Relaxed structures: GeO2

In GeO2, every Ge atom was replaced by Si, Ti or Sn. Each began in the structure of GeO2, and the atoms and the lattice relaxed within its symmetry.

GeO2 (Pbcn), relaxed in vdW-DF (SIESTA):
{"group": "Pbcn", "cell": {"a": 4.429, "b": 5.51, "c": 4.929}, "sites": [["Ge", "4c", 0, 0.1593, 0.75], ["O", "8d", 0.2334, 0.1103, 0.4227]]}

SiO2 (Pbcn), relaxed in vdW-DF (SIESTA):
{"group": "Pbcn", "cell": {"a": 4.141, "b": 5.134, "c": 4.568}, "sites": [["O", "8d", 0.231, 0.1171, 0.4207], ["Si", "4c", 0, 0.1521, 0.75]]}

TiO2 (Pbcn), relaxed in vdW-DF (SIESTA):
{"group": "Pbcn", "cell": {"a": 4.61, "b": 5.653, "c": 4.979}, "sites": [["O", "8d", 0.2301, 0.1192, 0.4197], ["Ti", "4c", 0, 0.1795, 0.75]]}

SnO2 (Pbcn), relaxed in vdW-DF (SIESTA):
{"group": "Pbcn", "cell": {"a": 4.86, "b": 5.932, "c": 5.403}, "sites": [["O", "8d", 0.2316, 0.1037, 0.4239], ["Sn", "4c", 0, 0.1684, 0.75]]}

SiO2 (Pbcn), held on the lattice of GeO2, relaxed in PBEsol (VASP):
{"group": "Pbcn", "cell": {"a": 4.326, "b": 5.346, "c": 4.792}, "sites": [["O", "8d", 0.2215, 0.1198, 0.4236], ["Si", "4c", 0, 0.1411, 0.75]]}

SiO2 (Pbcn), held on the lattice of GeO2, relaxed in vdW-DF (SIESTA):
{"group": "Pbcn", "cell": {"a": 4.429, "b": 5.51, "c": 4.929}, "sites": [["O", "8d", 0.2159, 0.1179, 0.4313], ["Si", "4c", 0, 0.1189, 0.75]]}
